Relaxed structures: FeV2S6

In FeV2S6, every Fe atom was replaced by Cr, Co or Ni. Each began in the structure of FeV2S6, and the atoms and the lattice relaxed within its symmetry.

CrV2S6 (C2/m), relaxed in rev-vdW-DF2 (VASP):
{"group": "C2/m", "cell": {"a": 14.966, "b": 3.114, "c": 6.954, "beta": 111.56}, "sites": [["Cr", "2a", 0, 0, 0], ["S", "4i", 0.0053, 0.5, 0.7565], ["S", "4i", 0.1649, 0, 0.0758], ["S", "4i", 0.1701, 0, 0.5731], ["V", "4i", 0.1533, 0.5, 0.3103]]}

CoV2S6 (C2/m), unstable to distortion according to a learned potential, relaxed in rev-vdW-DF2 (VASP):
{"group": "C2/m", "cell": {"a": 14.539, "b": 3.192, "c": 6.994, "beta": 110.56}, "sites": [["Co", "2a", 0, 0, 0], ["S", "4i", 0.0046, 0.5, 0.7749], ["S", "4i", 0.163, 0, 0.5754], ["S", "4i", 0.1656, 0, 0.0864], ["V", "4i", 0.164, 0.5, 0.3315]]}

NiV2S6 (C2/m), relaxed in rev-vdW-DF2 (VASP):
{"group": "C2/m", "cell": {"a": 12.358, "b": 3.221, "c": 7.686, "beta": 104.78}, "sites": [["Ni", "2a", 0, 0, 0], ["S", "4i", 0.0174, 0.5, 0.8038], ["S", "4i", 0.1324, 0, 0.5507], ["S", "4i", 0.1862, 0, 0.1389], ["V", "4i", 0.175, 0.5, 0.3582]]}
